Relaxed structures: VPdPt4

Superlattices of VPdPt4 and VPdIr4 were built with (001) interfaces. Each has n planes of Pt and then n of Ir, and n was varied. Indices refer to the conventional cell of the ordered crystal (C2/m). Each stands free: its atoms and lattice relaxed, so the two kinds of layer share one in-plane lattice. The two pure crystals are given unstrained, in the same structure.

VPdPt4 (C2/m), relaxed in r2SCAN:
{"group": "C2/m", "cell": {"a": 4.762, "b": 8.326, "c": 4.738, "beta": 109.34}, "sites": [["Pd", "2d", 0, 0.5, 0.5], ["Pt", "4g", 0, 0.3343, 0], ["Pt", "4h", 0, 0.1616, 0.5], ["V", "2a", 0, 0, 0]]}

VPdPt4 (C2/m), relaxed in PBEsol:
{"group": "C2/m", "cell": {"a": 4.736, "b": 8.27, "c": 4.717, "beta": 109.46}, "sites": [["Pd", "2d", 0, 0.5, 0.5], ["Pt", "4g", 0, 0.3343, 0], ["Pt", "4h", 0, 0.1621, 0.5], ["V", "2a", 0, 0, 0]]}

VPdPt4 (C2/m), relaxed in HSE06:
{"group": "C2/m", "cell": {"a": 4.749, "b": 8.293, "c": 4.723, "beta": 109.41}, "sites": [["Pd", "2d", 0, 0.5, 0.5], ["Pt", "4g", 0, 0.3341, 0], ["Pt", "4h", 0, 0.1613, 0.5], ["V", "2a", 0, 0, 0]]}

VPdIr2Pt2 (C2/m), 1 + 1 superlattice, relaxed in PBEsol:
{"group": "C2/m", "cell": {"a": 4.697, "b": 8.181, "c": 4.701, "beta": 109.35}, "sites": [["Ir", "4g", 0, 0.3339, 0], ["Pd", "2d", 0, 0.5, 0.5], ["Pt", "4h", 0, 0.1643, 0.5], ["V", "2a", 0, 0, 0]]}

VPdIr2Pt2 (C2/m), 1 + 1 superlattice, relaxed in HSE06:
{"group": "C2/m", "cell": {"a": 4.691, "b": 8.213, "c": 4.693, "beta": 109.16}, "sites": [["Ir", "4g", 0, 0.335, 0], ["Pd", "2d", 0, 0.5, 0.5], ["Pt", "4h", 0, 0.1641, 0.5], ["V", "2a", 0, 0, 0]]}

VPdIr2Pt2 (Cm), 2 + 2 superlattice, relaxed in PBEsol:
{"group": "Cm", "cell": {"a": 4.692, "b": 8.186, "c": 9.014, "beta": 100.34}, "sites": [["Ir", "4b", 0.0026, 0.3334, 0.9968], ["Ir", "4b", 0.2515, 0.3364, 0.7546], ["Pd", "2a", 0.2475, 0.5, 0.2483], ["Pd", "2a", 0.2504, 0, 0.7516], ["Pt", "4b", 0.249, 0.1637, 0.2466], ["Pt", "4b", 0.4985, 0.3337, 0.5022], ["V", "2a", 0.0062, 0.5, 0.5031], ["V", "2a", 0.4928, 0.5, 0.9966]]}

VPdIr2Pt2 (Cm), 2 + 2 superlattice, relaxed in HSE06:
{"group": "Cm", "cell": {"a": 4.683, "b": 8.229, "c": 9.022, "beta": 100.74}, "sites": [["Ir", "4b", 0.0044, 0.3344, 0.9965], ["Ir", "4b", 0.2521, 0.3373, 0.7559], ["Pd", "2a", 0.2475, 0.5, 0.2481], ["Pd", "2a", 0.2484, 0, 0.7518], ["Pt", "4b", 0.249, 0.1635, 0.2458], ["Pt", "4b", 0.4984, 0.3343, 0.5021], ["V", "2a", 0.0086, 0.5, 0.5041], ["V", "2a", 0.4878, 0.5, 0.9955]]}

VPdIr4 (C2/m), relaxed in PBEsol:
{"group": "C2/m", "cell": {"a": 4.656, "b": 8.11, "c": 4.658, "beta": 108.88}, "sites": [["Ir", "4g", 0, 0.3315, 0], ["Ir", "4h", 0, 0.166, 0.5], ["Pd", "2d", 0, 0.5, 0.5], ["V", "2a", 0, 0, 0]]}

VPdIr4 (C2/m), relaxed in HSE06:
{"group": "C2/m", "cell": {"a": 4.634, "b": 8.14, "c": 4.645, "beta": 108.53}, "sites": [["Ir", "4g", 0, 0.3327, 0], ["Ir", "4h", 0, 0.1668, 0.5], ["Pd", "2d", 0, 0.5, 0.5], ["V", "2a", 0, 0, 0]]}
